Crystal record: PdAgCoIn (P3m1)

This crystal was built from PdAgCuIn (P3m1; itself made from Ag3In by substitution) by replacing Cu by Co.

We optimised the atoms and lattice with plane-wave PBE in Quantum ESPRESSO, keeping the symmetry. For comparison we relaxed it with the machine-learned potential PET-OMat-S and optB86b-vdW (VASP).

Computing times, on virtual CPUs of a shared server
Method | k-points | One run
PBE (Quantum ESPRESSO) | 13×13×4 | 1.8 min on 8 CPUs
optB86b-vdW (VASP) | 13×13×4 | not given
PET-OMat-S | n/a | under 1 s on 1 CPU
One run is the wall time to compute the 4-atom cell from scratch, at fixed geometry with those k-points, plus any analysis of its bands, orbitals and charges, which differs between methods.

A machine-learned potential finds that this structure, once disturbed, distorts and gains at least 132 meV per atom. The density of states is a broadened average over interpolated bands, and can be 20% or more from the value at the Fermi level itself. The spins were started parallel, and another order may lie lower.

data_PdAgCoIn
_symmetry_space_group_name_H-M 'P3m1'
_symmetry_Int_Tables_number 156
_cell_length_a 2.976
_cell_length_b 2.976
_cell_length_c 8.673
_cell_angle_alpha 90
_cell_angle_beta 90
_cell_angle_gamma 120
loop_
_atom_site_label
_atom_site_fract_x
_atom_site_fract_y
_atom_site_fract_z
Co1 0.3333 0.6667 0.2481
Pd1 0.3333 0.6667 0.7554
Ag1 0 0 0.4894
In1 0 0 0.0072

At 0 K, PET-OMat-S finds it unstable, with imaginary vibration in a supercell of 64 atoms (down to 88i cm⁻¹). In PBE it is unstable against its elements.

Property | PBE | PET-OMat-S | optB86b-vdW
Formation energy (eV/atom) | 0.173 | 0.161 | 0.172
Spin moment per atom (μB) | 0.41 | n/a | 0.33
Volume per atom (Å³) | 16.63 | 16.71 | 16.07
Bulk modulus (GPa) | n/a | 102 | n/a
Density of states at E_F (states/eV per atom) | 0.96 | n/a | 0.86

It has no band gap in PBE, and the states at the Fermi level are mainly Co d. In VASP, PBE gives a density of states at E_F of 0.82 states/eV per atom.